Relaxed structures: Al4N2AsSb

Biaxial strain was applied to Al4N2AsSb in the (100) plane. Positive strain is tensile. Indices refer to the conventional cell of the ordered crystal (Pmm2). The atoms and the rest of the lattice relaxed, so that the only stress is the imposed one.

Al4N2AsSb (Pmm2), relaxed in PBEsol (doubtful: the k-mesh, or the interpolation on it, may be too coarse):
{"group": "Pmm2", "cell": {"a": 3.324, "b": 7.292, "c": 5.415}, "sites": [["Al", "1a", 0, 0, 0.3951], ["Al", "1b", 0, 0.5, 0.3073], ["Al", "2h", 0.5, 0.2654, 0.6689], ["As", "1d", 0.5, 0.5, 0.985], ["N", "2g", 0, 0.2704, 0.4913], ["Sb", "1c", 0.5, 0, 0.992]]}

Al4N2AsSb (Pmm2), -2% biaxial strain in the (100) plane, relaxed in r2SCAN (doubtful: the k-mesh, or the interpolation on it, may be too coarse):
{"group": "Pmm2", "cell": {"a": 3.432, "b": 7.169, "c": 5.285}, "sites": [["Al", "1a", 0, 0, 0.3907], ["Al", "1b", 0, 0.5, 0.2985], ["Al", "2h", 0.5, 0.2673, 0.6667], ["As", "1d", 0.5, 0.5, 0.9917], ["N", "2g", 0, 0.2678, 0.4949], ["Sb", "1c", 0.5, 0, 0.9959]]}

Al4N2AsSb (Pmm2), -2% biaxial strain in the (100) plane, relaxed in PBEsol (doubtful: the k-mesh, or the interpolation on it, may be too coarse):
{"group": "Pmm2", "cell": {"a": 3.397, "b": 7.146, "c": 5.306}, "sites": [["Al", "1a", 0, 0, 0.3934], ["Al", "1b", 0, 0.5, 0.3043], ["Al", "2h", 0.5, 0.2666, 0.6649], ["As", "1d", 0.5, 0.5, 0.9898], ["N", "2g", 0, 0.2679, 0.4934], ["Sb", "1c", 0.5, 0, 0.9959]]}

Al4N2AsSb (Pmm2), -1% biaxial strain in the (100) plane, relaxed in r2SCAN (doubtful: the k-mesh, or the interpolation on it, may be too coarse):
{"group": "Pmm2", "cell": {"a": 3.359, "b": 7.242, "c": 5.339}, "sites": [["Al", "1a", 0, 0, 0.394], ["Al", "1b", 0, 0.5, 0.3039], ["Al", "2h", 0.5, 0.2641, 0.6683], ["As", "1d", 0.5, 0.5, 0.9851], ["N", "2g", 0, 0.2705, 0.4929], ["Sb", "1c", 0.5, 0, 0.9946]]}

Al4N2AsSb (Pmm2), -1% biaxial strain in the (100) plane, relaxed in PBEsol (doubtful: the k-mesh, or the interpolation on it, may be too coarse):
{"group": "Pmm2", "cell": {"a": 3.348, "b": 7.218, "c": 5.36}, "sites": [["Al", "1a", 0, 0, 0.3949], ["Al", "1b", 0, 0.5, 0.3067], ["Al", "2h", 0.5, 0.265, 0.6672], ["As", "1d", 0.5, 0.5, 0.986], ["N", "2g", 0, 0.2693, 0.4918], ["Sb", "1c", 0.5, 0, 0.9945]]}

Al4N2AsSb (Pmm2), +1% biaxial strain in the (100) plane, relaxed in r2SCAN (doubtful: the k-mesh, or the interpolation on it, may be too coarse):
{"group": "Pmm2", "cell": {"a": 3.313, "b": 7.389, "c": 5.447}, "sites": [["Al", "1a", 0, 0, 0.3935], ["Al", "1b", 0, 0.5, 0.3054], ["Al", "2h", 0.5, 0.2653, 0.6713], ["As", "1d", 0.5, 0.5, 0.9839], ["N", "2g", 0, 0.2732, 0.4928], ["Sb", "1c", 0.5, 0, 0.989]]}

Al4N2AsSb (Pmm2), +1% biaxial strain in the (100) plane, relaxed in PBEsol (doubtful: the k-mesh, or the interpolation on it, may be too coarse):
{"group": "Pmm2", "cell": {"a": 3.277, "b": 7.364, "c": 5.469}, "sites": [["Al", "1a", 0, 0, 0.3978], ["Al", "1b", 0, 0.5, 0.3107], ["Al", "2h", 0.5, 0.2635, 0.6699], ["As", "1d", 0.5, 0.5, 0.9811], ["N", "2g", 0, 0.2731, 0.4903], ["Sb", "1c", 0.5, 0, 0.9902]]}

Al4N2AsSb (Pmm2), +2% biaxial strain in the (100) plane, relaxed in r2SCAN (doubtful: the k-mesh, or the interpolation on it, may be too coarse):
{"group": "Pmm2", "cell": {"a": 3.244, "b": 7.462, "c": 5.501}, "sites": [["Al", "1a", 0, 0, 0.3976], ["Al", "1b", 0, 0.5, 0.3124], ["Al", "2h", 0.5, 0.262, 0.6713], ["As", "1d", 0.5, 0.5, 0.9778], ["N", "2g", 0, 0.2775, 0.4916], ["Sb", "1c", 0.5, 0, 0.9864]]}

Al4N2AsSb (Pmm2), +2% biaxial strain in the (100) plane, relaxed in PBEsol (doubtful: the k-mesh, or the interpolation on it, may be too coarse):
{"group": "Pmm2", "cell": {"a": 3.207, "b": 7.437, "c": 5.523}, "sites": [["Al", "1a", 0, 0, 0.4011], ["Al", "1b", 0, 0.5, 0.3169], ["Al", "2h", 0.5, 0.2603, 0.671], ["As", "1d", 0.5, 0.5, 0.9751], ["N", "2g", 0, 0.2762, 0.4886], ["Sb", "1c", 0.5, 0, 0.9876]]}

Al4N2AsSb (Pmm2), +2% biaxial strain in the (100) plane, other dimensions held, relaxed in r2SCAN (doubtful: the k-mesh, or the interpolation on it, may be too coarse):
{"group": "Pmm2", "cell": {"a": 3.336, "b": 7.462, "c": 5.501}, "sites": [["Al", "1a", 0, 0, 0.3922], ["Al", "1b", 0, 0.5, 0.3062], ["Al", "2h", 0.5, 0.2657, 0.6712], ["As", "1d", 0.5, 0.5, 0.9842], ["N", "2g", 0, 0.2747, 0.4941], ["Sb", "1c", 0.5, 0, 0.9867]]}

Al4N2AsSb (Pmm2), +2% biaxial strain in the (100) plane, other dimensions held, relaxed in PBEsol (doubtful: the k-mesh, or the interpolation on it, may be too coarse):
{"group": "Pmm2", "cell": {"a": 3.325, "b": 7.437, "c": 5.523}, "sites": [["Al", "1a", 0, 0, 0.3957], ["Al", "1b", 0, 0.5, 0.3101], ["Al", "2h", 0.5, 0.2649, 0.6694], ["As", "1d", 0.5, 0.5, 0.983], ["N", "2g", 0, 0.2739, 0.4923], ["Sb", "1c", 0.5, 0, 0.9877]]}
